Relaxed structures: Pb3Sn2S5

In Pb3Sn2S5, a fraction x of the S atoms was replaced by Se. Every composition used one cell of 10 atoms with 5 of these sites, and the atoms and the lattice relaxed.

Pb3Sn2S5 (C2/m), relaxed in LDA (CP2K):
{"group": "C2/m", "cell": {"a": 13.517, "b": 4.075, "c": 9.972, "beta": 119.46}, "sites": [["Pb", "2c", 0, 0, 0.5], ["Pb", "4i", 0.0998, 0.5, 0.8978], ["S", "2a", 0, 0, 0], ["S", "4i", 0.1048, 0.5, 0.4025], ["S", "4i", 0.2032, 0, 0.798], ["Sn", "4i", 0.199, 0, 0.2995]]}

Pb3Sn2Se2S3 (C2/m), relaxed in PBEsol (VASP):
{"group": "C2/m", "cell": {"a": 13.877, "b": 4.184, "c": 10.261, "beta": 119.45}, "sites": [["Pb", "2c", 0, 0, 0.5], ["Pb", "4i", 0.0925, 0.5, 0.8951], ["S", "2a", 0, 0, 0], ["S", "4i", 0.1072, 0.5, 0.4094], ["Se", "4i", 0.206, 0, 0.8004], ["Sn", "4i", 0.1968, 0, 0.3048]]}

Pb3Sn2Se2S3 (C2/m), relaxed in LDA (CP2K):
{"group": "C2/m", "cell": {"a": 13.696, "b": 4.131, "c": 10.124, "beta": 119.46}, "sites": [["Pb", "2c", 0, 0, 0.5], ["Pb", "4i", 0.0934, 0.5, 0.8957], ["S", "2a", 0, 0, 0], ["S", "4i", 0.1059, 0.5, 0.4083], ["Se", "4i", 0.2053, 0, 0.8006], ["Sn", "4i", 0.1963, 0, 0.3038]]}

Pb3Sn2Se3S2 (Cm), relaxed in PBEsol (VASP):
{"group": "Cm", "cell": {"a": 13.977, "b": 4.211, "c": 10.346, "beta": 119.37}, "sites": [["Pb", "2a", 0.0064, 0, 0.4984], ["Pb", "2a", 0.0967, 0.5, 0.9039], ["Pb", "2a", 0.4079, 0, 0.1079], ["S", "2a", 0.1057, 0.5, 0.3995], ["S", "2a", 0.4915, 0.5, 0.9885], ["Se", "2a", 0.2022, 0, 0.8004], ["Se", "2a", 0.2955, 0.5, 0.2001], ["Se", "2a", 0.393, 0, 0.5891], ["Sn", "2a", 0.1965, 0, 0.3047], ["Sn", "2a", 0.3045, 0.5, 0.7076]]}

Pb3Sn2Se3S2 (Cm), relaxed in LDA (CP2K):
{"group": "Cm", "cell": {"a": 13.788, "b": 4.156, "c": 10.22, "beta": 119.42}, "sites": [["Pb", "2a", 0.0927, 0.5, 0.8914], ["Pb", "2a", 0.403, 0, 0.0951], ["Pb", "2a", 0.4946, 0.5, 0.5004], ["S", "2a", 0.0071, 0, 0.011], ["S", "2a", 0.3952, 0, 0.6021], ["Se", "2a", 0.1057, 0.5, 0.4109], ["Se", "2a", 0.2037, 0, 0.8015], ["Se", "2a", 0.2982, 0.5, 0.2004], ["Sn", "2a", 0.1957, 0, 0.2916], ["Sn", "2a", 0.3042, 0.5, 0.6957]]}

Pb3Sn2Se4S (Cm), relaxed in PBEsol (VASP):
{"group": "Cm", "cell": {"a": 14.072, "b": 4.241, "c": 10.393, "beta": 119.48}, "sites": [["Pb", "2a", 0.0048, 0, 0.4975], ["Pb", "2a", 0.0999, 0.5, 0.8979], ["Pb", "2a", 0.4034, 0, 0.1106], ["S", "2a", 0.1053, 0.5, 0.4018], ["Se", "2a", 0.2057, 0, 0.7991], ["Se", "2a", 0.2937, 0.5, 0.2042], ["Se", "2a", 0.3961, 0, 0.5928], ["Se", "2a", 0.4961, 0.5, 0.9957], ["Sn", "2a", 0.1953, 0, 0.3041], ["Sn", "2a", 0.2997, 0.5, 0.6962]]}

Pb3Sn2Se4S (Cm), relaxed in LDA (CP2K):
{"group": "Cm", "cell": {"a": 13.888, "b": 4.185, "c": 10.262, "beta": 119.48}, "sites": [["Pb", "2a", 0.0041, 0, 0.4985], ["Pb", "2a", 0.1001, 0.5, 0.8997], ["Pb", "2a", 0.4031, 0, 0.1111], ["S", "2a", 0.1042, 0.5, 0.3993], ["Se", "2a", 0.2049, 0, 0.7981], ["Se", "2a", 0.2948, 0.5, 0.2025], ["Se", "2a", 0.3973, 0, 0.5925], ["Se", "2a", 0.4963, 0.5, 0.9946], ["Sn", "2a", 0.1955, 0, 0.3052], ["Sn", "2a", 0.2998, 0.5, 0.6984]]}

Pb3Sn2Se5 (C2/m), relaxed in r2SCAN (VASP):
{"group": "C2/m", "cell": {"a": 14.356, "b": 4.325, "c": 10.595, "beta": 119.5}, "sites": [["Pb", "2c", 0, 0, 0.5], ["Pb", "4i", 0.0996, 0.5, 0.8979], ["Se", "2a", 0, 0, 0], ["Se", "4i", 0.1052, 0.5, 0.4027], ["Se", "4i", 0.2034, 0, 0.7978], ["Sn", "4i", 0.1993, 0, 0.3]]}

Pb3Sn2Se5 (C2/m), relaxed in PBEsol (VASP):
{"group": "C2/m", "cell": {"a": 14.178, "b": 4.27, "c": 10.461, "beta": 119.5}, "sites": [["Pb", "2c", 0, 0, 0.5], ["Pb", "4i", 0.0996, 0.5, 0.8967], ["Se", "2a", 0, 0, 0], ["Se", "4i", 0.1055, 0.5, 0.4029], ["Se", "4i", 0.2038, 0, 0.7978], ["Sn", "4i", 0.1984, 0, 0.2989]]}

Pb3Sn2Se5 (C2/m), relaxed in LDA (CP2K):
{"group": "C2/m", "cell": {"a": 13.991, "b": 4.213, "c": 10.322, "beta": 119.5}, "sites": [["Pb", "2c", 0, 0, 0.5], ["Pb", "4i", 0.0998, 0.5, 0.8973], ["Se", "2a", 0, 0, 0], ["Se", "4i", 0.1043, 0.5, 0.4022], ["Se", "4i", 0.2029, 0, 0.7982], ["Sn", "4i", 0.1986, 0, 0.2988]]}
